Relaxed structures: SrAg2GaSi

The outermost plane of Ag on both faces of a (100) film of SrAg2GaSi was replaced by Zn, Pd or Au. The film has 20 atoms in its cell. They relaxed, at the in-plane lattice that an earlier step gave it.

A (100) film of SrAg2GaSi, about 9 Å thick (on the ordered crystal's own axes), relaxed in PBEsol:
20
Lattice="4.441 0 0 0 10.3111 0 0 0 19.6615" pbc="T T F"
Ag 0 2.384 6.422
Ga 2.22 9.44 6.472
Sr 2.22 4.822 6.594
Si 2.22 1.546 6.727
Ag 0 8.012 6.688
Si 0 6.168 8.394
Ag 2.22 7.566 8.5
Sr 0 0.094 8.804
Ga 0 3.752 8.807
Ag 2.22 2.434 9.166
Ag 0 7.59 10.496
Sr 2.22 5.25 10.857
Ga 2.22 8.907 10.854
Ag 0 2.41 11.162
Si 2.22 1.013 11.267
Si 0 6.701 12.934
Ag 2.22 2.857 12.973
Sr 0 9.978 13.067
Ga 0 4.285 13.189
Ag 2.22 7.539 13.24

A (100) film of SrAg2GaSi, about 9 Å thick (on the ordered crystal's own axes), relaxed in r2SCAN:
20
Lattice="4.441 0 0 0 10.3111 0 0 0 19.6615" pbc="T T F"
Ag 0 2.38 6.362
Ga 2.22 9.441 6.36
Sr 2.22 4.843 6.525
Ag 0 7.995 6.617
Si 2.22 1.526 6.656
Si 0 6.17 8.384
Ag 2.22 7.583 8.497
Sr 0 0.081 8.782
Ga 0 3.772 8.78
Ag 2.22 2.429 9.131
Ag 0 7.584 10.53
Sr 2.22 5.236 10.88
Ga 2.22 8.928 10.882
Ag 0 2.427 11.165
Si 2.22 1.014 11.278
Ag 2.22 2.839 13.045
Si 0 6.681 13.005
Sr 0 9.998 13.136
Ga 0 4.285 13.301
Ag 2.22 7.535 13.3

A (100) film of SrAg2GaSi, about 9 Å thick (on the ordered crystal's own axes), with Zn for the outermost Ag, relaxed in PBEsol:
20
Lattice="4.441 0 0 0 10.3111 0 0 0 19.817" pbc="T T F"
Zn 0 2.411 6.544
Ga 2.22 9.336 6.505
Si 2.22 1.476 6.682
Sr 2.22 4.909 6.672
Ag 0 7.938 6.753
Si 0 6.239 8.583
Ag 2.22 7.603 8.68
Ga 0 3.814 8.818
Sr 0 0.048 8.851
Ag 2.22 2.444 9.099
Ag 0 7.6 10.718
Sr 2.22 5.204 10.966
Ga 2.22 8.969 10.999
Ag 0 2.448 11.137
Si 2.22 1.083 11.234
Ag 2.22 2.783 13.064
Si 0 6.632 13.135
Sr 0 10.064 13.145
Ga 0 4.18 13.312
Zn 2.22 7.566 13.273

A (100) film of SrAg2GaSi, about 9 Å thick (on the ordered crystal's own axes), with Zn for the outermost Ag, relaxed in r2SCAN:
20
Lattice="4.441 0 0 0 10.3111 0 0 0 19.817" pbc="T T F"
Ga 2.22 9.321 6.378
Zn 0 2.393 6.508
Si 2.22 1.445 6.6
Sr 2.22 4.943 6.597
Ag 0 7.919 6.687
Si 0 6.253 8.589
Ag 2.22 7.621 8.688
Sr 0 0.03 8.836
Ga 0 3.845 8.772
Ag 2.22 2.448 9.051
Ag 0 7.603 10.766
Sr 2.22 5.185 10.981
Ga 2.22 9 11.045
Ag 0 2.466 11.129
Si 2.22 1.098 11.228
Ag 2.22 2.764 13.13
Si 0 6.601 13.217
Sr 0 10.098 13.221
Zn 2.22 7.549 13.309
Ga 0 4.165 13.439

A (100) film of SrAg2GaSi, about 9 Å thick (on the ordered crystal's own axes), with Pd for the outermost Ag, relaxed in PBEsol:
20
Lattice="4.441 0 0 0 10.3111 0 0 0 19.817" pbc="T T F"
Ga 2.22 9.389 6.466
Si 2.22 1.551 6.611
Sr 2.22 4.837 6.706
Ag 0 7.963 6.749
Pd 0 2.345 6.95
Si 0 6.245 8.588
Ag 2.22 7.613 8.586
Sr 0 0.025 8.872
Ga 0 3.824 8.94
Ag 2.22 2.426 9.034
Ag 0 7.581 10.783
Sr 2.22 5.181 10.945
Ga 2.22 8.98 10.877
Si 2.22 1.09 11.229
Ag 0 2.457 11.231
Pd 2.22 7.5 12.867
Ag 2.22 2.807 13.068
Sr 0 9.992 13.111
Si 0 6.707 13.207
Ga 0 4.234 13.351

A (100) film of SrAg2GaSi, about 9 Å thick (on the ordered crystal's own axes), with Pd for the outermost Ag, relaxed in r2SCAN:
20
Lattice="4.441 0 0 0 10.3111 0 0 0 19.817" pbc="T T F"
Ga 2.22 9.397 6.357
Si 2.22 1.538 6.552
Sr 2.22 4.85 6.625
Ag 0 7.958 6.681
Pd 0 2.343 6.908
Si 0 6.242 8.559
Ag 2.22 7.633 8.586
Sr 0 0.013 8.86
Ga 0 3.832 8.896
Ag 2.22 2.414 9.013
Ag 0 7.569 10.804
Ga 2.22 8.987 10.921
Sr 2.22 5.168 10.957
Ag 0 2.477 11.231
Si 2.22 1.086 11.258
Pd 2.22 7.499 12.909
Ag 2.22 2.802 13.136
Sr 0 10.006 13.192
Si 0 6.693 13.265
Ga 0 4.241 13.46

A (100) film of SrAg2GaSi, about 9 Å thick (on the ordered crystal's own axes), with Au for the outermost Ag, relaxed in PBEsol:
20
Lattice="4.441 0 0 0 10.3111 0 0 0 19.817" pbc="T T F"
Ga 2.22 9.439 6.527
Au 0 2.399 6.586
Sr 2.22 4.794 6.648
Si 2.22 1.56 6.762
Ag 0 8.024 6.767
Si 0 6.169 8.466
Ag 2.22 7.559 8.565
Sr 0 0.09 8.895
Ga 0 3.755 8.892
Ag 2.22 2.428 9.254
Ag 0 7.584 10.563
Sr 2.22 5.245 10.922
Ga 2.22 8.91 10.925
Ag 0 2.403 11.252
Si 2.22 1.014 11.351
Ag 2.22 2.868 13.05
Si 0 6.716 13.055
Au 2.22 7.555 13.231
Sr 0 9.95 13.169
Ga 0 4.284 13.29

A (100) film of SrAg2GaSi, about 9 Å thick (on the ordered crystal's own axes), with Au for the outermost Ag, relaxed in r2SCAN:
20
Lattice="4.441 0 0 0 10.3111 0 0 0 19.817" pbc="T T F"
Ga 2.22 9.446 6.411
Au 0 2.395 6.545
Sr 2.22 4.811 6.576
Si 2.22 1.546 6.688
Ag 0 8.015 6.697
Si 0 6.168 8.447
Ag 2.22 7.572 8.559
Sr 0 0.076 8.877
Ga 0 3.768 8.858
Ag 2.22 2.423 9.233
Ag 0 7.578 10.584
Sr 2.22 5.231 10.94
Ga 2.22 8.924 10.959
Ag 0 2.416 11.258
Si 2.22 1.012 11.37
Ag 2.22 2.859 13.12
Si 0 6.701 13.129
Sr 0 9.966 13.241
Au 2.22 7.55 13.272
Ga 0 4.291 13.406
